Relaxed structures: Ti4Si3Ge

One point defect at a time was put into Ti4Si3Ge: Si vacancy (site 1 of 3); Si vacancy (site 2 of 3); Ti-on-Si antisite (site 2 of 3). The perfect cell has 32 atoms. Its lattice was held, and the atoms relaxed.

A neutral Si vacancy (site 1 of 3) in Ti4Si3Ge (P2/m), 32-atom cell, relaxed in PBEsol:
{"group": "C2/m", "cell": {"a": 8.561, "b": 14.458, "c": 8.415, "beta": 116.64}, "sites": [["Ge", "4h", 0, 0.1231, 0.5], ["Ge", "4h", 0, 0.3775, 0.5], ["Si", "2b", 0, 0.5, 0], ["Si", "4f", 0.25, 0.25, 0.5], ["Si", "4g", 0, 0.2531, 0], ["Si", "4i", 0.2371, 0, 0.4897], ["Si", "8j", 0.2486, 0.3727, 0.0002], ["Ti", "4i", 0.1361, 0, 0.7656], ["Ti", "4i", 0.1397, 0.5, 0.7636], ["Ti", "8j", 0.116, 0.1271, 0.2389], ["Ti", "8j", 0.1217, 0.3766, 0.2496], ["Ti", "8j", 0.129, 0.2501, 0.7513]]}

A neutral Si vacancy (site 2 of 3) in Ti4Si3Ge (P2/m), 32-atom cell, relaxed in PBEsol:
{"group": "C2/m", "cell": {"a": 8.561, "b": 14.458, "c": 8.415, "beta": 116.64}, "sites": [["Ge", "8j", 0.2416, 0.3755, 0.4992], ["Si", "2c", 0, 0, 0.5], ["Si", "4e", 0.25, 0.25, 0], ["Si", "4g", 0, 0.125, 0], ["Si", "4g", 0, 0.3759, 0], ["Si", "4h", 0, 0.2489, 0.5], ["Si", "4i", 0.24, 0.5, 0.9944], ["Ti", "4i", 0.1249, 0.5, 0.2491], ["Ti", "4i", 0.1257, 0, 0.246], ["Ti", "8j", 0.1213, 0.2501, 0.2428], ["Ti", "8j", 0.125, 0.3723, 0.751], ["Ti", "8j", 0.1256, 0.1241, 0.7521]]}

A neutral Ti-on-Si antisite (site 2 of 3) in Ti4Si3Ge (P2/m), 32-atom cell, relaxed in PBEsol:
{"group": "C2/m", "cell": {"a": 8.561, "b": 14.458, "c": 8.415, "beta": 116.64}, "sites": [["Ge", "8j", 0.2334, 0.3776, 0.4944], ["Si", "2c", 0, 0, 0.5], ["Si", "4e", 0.25, 0.25, 0], ["Si", "4g", 0, 0.1247, 0], ["Si", "4g", 0, 0.3707, 0], ["Si", "4h", 0, 0.256, 0.5], ["Si", "4i", 0.2283, 0, 0.9908], ["Ti", "2d", 0, 0.5, 0.5], ["Ti", "4i", 0.1233, 0.5, 0.2324], ["Ti", "4i", 0.1252, 0, 0.2467], ["Ti", "8j", 0.1192, 0.1279, 0.7437], ["Ti", "8j", 0.124, 0.2489, 0.2458], ["Ti", "8j", 0.1314, 0.3742, 0.7647]]}
